Relaxed structures: Ti2TaW2N5

In Ti2TaW2N5, every Ti atom was replaced by Mo or Hf. Each began in the structure of Ti2TaW2N5, and the atoms and the lattice relaxed within its symmetry.

Ti2TaW2N5 (P3m1), relaxed in LDA (Quantum ESPRESSO):
{"group": "P3m1", "cell": {"a": 2.862, "c": 13.799}, "sites": [["N", "1c", "2/3", "1/3", 0.2027], ["N", "1c", "2/3", "1/3", 0.4022], ["N", "1c", "2/3", "1/3", 0.6005], ["N", "1c", "2/3", "1/3", 0.799], ["N", "1c", "2/3", "1/3", 0.996], ["Ta", "1a", 0, 0, 0.0951], ["Ti", "1a", 0, 0, 0.7045], ["Ti", "1a", 0, 0, 0.8944], ["W", "1a", 0, 0, 0.3014], ["W", "1a", 0, 0, 0.5043]]}

Ti2TaW2N5 (P3m1), relaxed in OFR2 (VASP):
{"group": "P3m1", "cell": {"a": 2.891, "c": 13.966}, "sites": [["N", "1c", "2/3", "1/3", 0.2033], ["N", "1c", "2/3", "1/3", 0.4019], ["N", "1c", "2/3", "1/3", 0.5995], ["N", "1c", "2/3", "1/3", 0.7991], ["N", "1c", "2/3", "1/3", 0.9965], ["Ta", "1a", 0, 0, 0.0953], ["Ti", "1a", 0, 0, 0.7047], ["Ti", "1a", 0, 0, 0.8945], ["W", "1a", 0, 0, 0.3013], ["W", "1a", 0, 0, 0.5039]]}

Mo2TaW2N5 (P3m1), relaxed in r2SCAN (our DFT code):
{"group": "P3m1", "cell": {"a": 2.877, "c": 14.33}, "sites": [["Mo", "1a", 0, 0, 0.7013], ["Mo", "1a", 0, 0, 0.8984], ["N", "1c", "2/3", "1/3", 0.0006], ["N", "1c", "2/3", "1/3", 0.202], ["N", "1c", "2/3", "1/3", 0.3997], ["N", "1c", "2/3", "1/3", 0.5956], ["N", "1c", "2/3", "1/3", 0.8018], ["Ta", "1a", 0, 0, 0.0991], ["W", "1a", 0, 0, 0.3007], ["W", "1a", 0, 0, 0.5009]]}

Mo2TaW2N5 (P3m1), relaxed in PBEsol (our DFT code):
{"group": "P3m1", "cell": {"a": 2.864, "c": 14.245}, "sites": [["Mo", "1a", 0, 0, 0.7012], ["Mo", "1a", 0, 0, 0.8981], ["N", "1c", "2/3", "1/3", 0.2018], ["N", "1c", "2/3", "1/3", 0.3998], ["N", "1c", "2/3", "1/3", 0.5968], ["N", "1c", "2/3", "1/3", 0.8015], ["N", "1c", "2/3", "1/3", 0.9998], ["Ta", "1a", 0, 0, 0.0989], ["W", "1a", 0, 0, 0.3008], ["W", "1a", 0, 0, 0.5013]]}

Mo2TaW2N5 (P3m1), relaxed in LDA (Quantum ESPRESSO):
{"group": "P3m1", "cell": {"a": 2.85, "c": 14.16}, "sites": [["Mo", "1a", 0, 0, 0.7012], ["Mo", "1a", 0, 0, 0.898], ["N", "1c", "2/3", "1/3", 0.2014], ["N", "1c", "2/3", "1/3", 0.3997], ["N", "1c", "2/3", "1/3", 0.5979], ["N", "1c", "2/3", "1/3", 0.8015], ["N", "1c", "2/3", "1/3", 0.9994], ["Ta", "1a", 0, 0, 0.0987], ["W", "1a", 0, 0, 0.3008], ["W", "1a", 0, 0, 0.5015]]}

Mo2TaW2N5 (P3m1), relaxed in OFR2 (VASP):
{"group": "P3m1", "cell": {"a": 2.876, "c": 14.324}, "sites": [["Mo", "1a", 0, 0, 0.7012], ["Mo", "1a", 0, 0, 0.8982], ["N", "1c", "2/3", "1/3", 0.2016], ["N", "1c", "2/3", "1/3", 0.3998], ["N", "1c", "2/3", "1/3", 0.597], ["N", "1c", "2/3", "1/3", 0.8015], ["N", "1c", "2/3", "1/3", 0.9998], ["Ta", "1a", 0, 0, 0.0988], ["W", "1a", 0, 0, 0.3007], ["W", "1a", 0, 0, 0.5012]]}

Hf2TaW2N5 (P3m1), relaxed in PBEsol (our DFT code):
{"group": "P3m1", "cell": {"a": 2.948, "c": 14.308}, "sites": [["Hf", "1a", 0, 0, 0.6975], ["Hf", "1a", 0, 0, 0.9011], ["N", "1c", "2/3", "1/3", 0.0093], ["N", "1c", "2/3", "1/3", 0.2073], ["N", "1c", "2/3", "1/3", 0.3979], ["N", "1c", "2/3", "1/3", 0.587], ["N", "1c", "2/3", "1/3", 0.799], ["Ta", "1a", 0, 0, 0.1043], ["W", "1a", 0, 0, 0.3017], ["W", "1a", 0, 0, 0.4949]]}

Hf2TaW2N5 (P3m1), relaxed in LDA (Quantum ESPRESSO):
{"group": "P3m1", "cell": {"a": 2.931, "c": 14.208}, "sites": [["Hf", "1a", 0, 0, 0.6977], ["Hf", "1a", 0, 0, 0.901], ["N", "1c", "2/3", "1/3", 0.0086], ["N", "1c", "2/3", "1/3", 0.2066], ["N", "1c", "2/3", "1/3", 0.398], ["N", "1c", "2/3", "1/3", 0.5881], ["N", "1c", "2/3", "1/3", 0.7991], ["Ta", "1a", 0, 0, 0.104], ["W", "1a", 0, 0, 0.3016], ["W", "1a", 0, 0, 0.4953]]}

Hf2TaW2N5 (P3m1), relaxed in OFR2 (VASP):
{"group": "P3m1", "cell": {"a": 2.957, "c": 14.354}, "sites": [["Hf", "1a", 0, 0, 0.6979], ["Hf", "1a", 0, 0, 0.9008], ["N", "1c", "2/3", "1/3", 0.0083], ["N", "1c", "2/3", "1/3", 0.2071], ["N", "1c", "2/3", "1/3", 0.3981], ["N", "1c", "2/3", "1/3", 0.5882], ["N", "1c", "2/3", "1/3", 0.799], ["Ta", "1a", 0, 0, 0.1037], ["W", "1a", 0, 0, 0.3016], ["W", "1a", 0, 0, 0.4954]]}

Hf2TaW2N5 (P3m1), held on the lattice of Ti2TaW2N5, relaxed in r2SCAN (our DFT code):
{"group": "P3m1", "cell": {"a": 2.893, "c": 13.968}, "sites": [["Hf", "1a", 0, 0, 0.6976], ["Hf", "1a", 0, 0, 0.9008], ["N", "1c", "2/3", "1/3", 0.0079], ["N", "1c", "2/3", "1/3", 0.2065], ["N", "1c", "2/3", "1/3", 0.3982], ["N", "1c", "2/3", "1/3", 0.5889], ["N", "1c", "2/3", "1/3", 0.799], ["Ta", "1a", 0, 0, 0.1037], ["W", "1a", 0, 0, 0.3017], ["W", "1a", 0, 0, 0.4957]]}

Hf2TaW2N5 (P3m1), held on the lattice of Ti2TaW2N5, relaxed in PBEsol (our DFT code):
{"group": "P3m1", "cell": {"a": 2.879, "c": 13.886}, "sites": [["Hf", "1a", 0, 0, 0.6976], ["Hf", "1a", 0, 0, 0.9009], ["N", "1c", "2/3", "1/3", 0.0076], ["N", "1c", "2/3", "1/3", 0.2061], ["N", "1c", "2/3", "1/3", 0.3983], ["N", "1c", "2/3", "1/3", 0.5894], ["N", "1c", "2/3", "1/3", 0.799], ["Ta", "1a", 0, 0, 0.1037], ["W", "1a", 0, 0, 0.3017], ["W", "1a", 0, 0, 0.4958]]}

Hf2TaW2N5 (P3m1), held on the lattice of Ti2TaW2N5, relaxed in LDA (Quantum ESPRESSO):
{"group": "P3m1", "cell": {"a": 2.862, "c": 13.799}, "sites": [["Hf", "1a", 0, 0, 0.6978], ["Hf", "1a", 0, 0, 0.9008], ["N", "1c", "2/3", "1/3", 0.0071], ["N", "1c", "2/3", "1/3", 0.2055], ["N", "1c", "2/3", "1/3", 0.3984], ["N", "1c", "2/3", "1/3", 0.5902], ["N", "1c", "2/3", "1/3", 0.7991], ["Ta", "1a", 0, 0, 0.1034], ["W", "1a", 0, 0, 0.3016], ["W", "1a", 0, 0, 0.4961]]}

Hf2TaW2N5 (P3m1), held on the lattice of Ti2TaW2N5, relaxed in OFR2 (VASP):
{"group": "P3m1", "cell": {"a": 2.891, "c": 13.965}, "sites": [["Hf", "1a", 0, 0, 0.6979], ["Hf", "1a", 0, 0, 0.9006], ["N", "1c", "2/3", "1/3", 0.0068], ["N", "1c", "2/3", "1/3", 0.2059], ["N", "1c", "2/3", "1/3", 0.3985], ["N", "1c", "2/3", "1/3", 0.5903], ["N", "1c", "2/3", "1/3", 0.799], ["Ta", "1a", 0, 0, 0.1032], ["W", "1a", 0, 0, 0.3016], ["W", "1a", 0, 0, 0.4962]]}
